Relaxed structures: Ca3LaSn12

One point defect at a time was put into Ca3LaSn12: La-on-Ca antisite (site 1 of 2); Sn-on-Ca antisite (site 2 of 2). The perfect cell has 32 atoms. Its lattice was held, and the atoms relaxed.

A neutral La-on-Ca antisite (site 1 of 2) in Ca3LaSn12 (P4/mmm), 32-atom cell, relaxed in r2SCAN:
{"group": "I4/mmm", "cell": {"a": 6.734, "c": 37.881}, "sites": [["Ca", "2b", 0, 0, 0.5], ["Ca", "4e", 0, 0, 0.1239], ["Ca", "4e", 0, 0, 0.3744], ["La", "2a", 0, 0, 0], ["La", "4e", 0, 0, 0.2502], ["Sn", "4c", 0, 0.5, 0], ["Sn", "4d", 0, 0.5, 0.25], ["Sn", "8g", 0, 0.5, 0.1245], ["Sn", "16m", 0.2451, 0.2451, 0.4371], ["Sn", "16m", 0.2491, 0.2491, 0.1859]]}

A neutral La-on-Ca antisite (site 1 of 2) in Ca3LaSn12 (P4/mmm), 32-atom cell, relaxed in PBEsol:
{"group": "I4/mmm", "cell": {"a": 6.66, "c": 37.415}, "sites": [["Ca", "2b", 0, 0, 0.5], ["Ca", "4e", 0, 0, 0.1243], ["Ca", "4e", 0, 0, 0.3746], ["La", "2a", 0, 0, 0], ["La", "4e", 0, 0, 0.2501], ["Sn", "4c", 0, 0.5, 0], ["Sn", "4d", 0, 0.5, 0.25], ["Sn", "8g", 0, 0.5, 0.1246], ["Sn", "16m", 0.2463, 0.2463, 0.4372], ["Sn", "16m", 0.2496, 0.2496, 0.1862]]}

A neutral Sn-on-Ca antisite (site 2 of 2) in Ca3LaSn12 (P4/mmm), 32-atom cell, relaxed in r2SCAN:
{"group": "I4mm", "cell": {"a": 6.734, "c": 37.881}, "sites": [["Ca", "2a", 0, 0, 0.0016], ["Ca", "2a", 0, 0, 0.1238], ["Ca", "2a", 0, 0, 0.3738], ["Ca", "2a", 0, 0, 0.5003], ["Ca", "2a", 0, 0, 0.6254], ["La", "2a", 0, 0, 0.25], ["La", "2a", 0, 0, 0.7471], ["Sn", "2a", 0, 0, 0.8793], ["Sn", "4b", 0, 0.5, 0.0014], ["Sn", "4b", 0, 0.5, 0.1242], ["Sn", "4b", 0, 0.5, 0.2496], ["Sn", "4b", 0, 0.5, 0.3754], ["Sn", "8c", 0.2397, 0.2397, 0.8144], ["Sn", "8c", 0.2459, 0.2459, 0.9374], ["Sn", "8c", 0.2464, 0.2464, 0.1853], ["Sn", "8c", 0.2488, 0.2488, 0.5623]]}

A neutral Sn-on-Ca antisite (site 2 of 2) in Ca3LaSn12 (P4/mmm), 32-atom cell, relaxed in PBEsol:
{"group": "I4mm", "cell": {"a": 6.66, "c": 37.415}, "sites": [["Ca", "2a", 0, 0, 0.0016], ["Ca", "2a", 0, 0, 0.1245], ["Ca", "2a", 0, 0, 0.3741], ["Ca", "2a", 0, 0, 0.5007], ["Ca", "2a", 0, 0, 0.6254], ["La", "2a", 0, 0, 0.2495], ["La", "2a", 0, 0, 0.7476], ["Sn", "2a", 0, 0, 0.8775], ["Sn", "4b", 0, 0.5, 0.0009], ["Sn", "4b", 0, 0.5, 0.1242], ["Sn", "4b", 0, 0.5, 0.2496], ["Sn", "4b", 0, 0.5, 0.3755], ["Sn", "8c", 0.2428, 0.2428, 0.814], ["Sn", "8c", 0.2465, 0.2465, 0.9376], ["Sn", "8c", 0.2479, 0.2479, 0.1856], ["Sn", "8c", 0.2495, 0.2495, 0.5625]]}
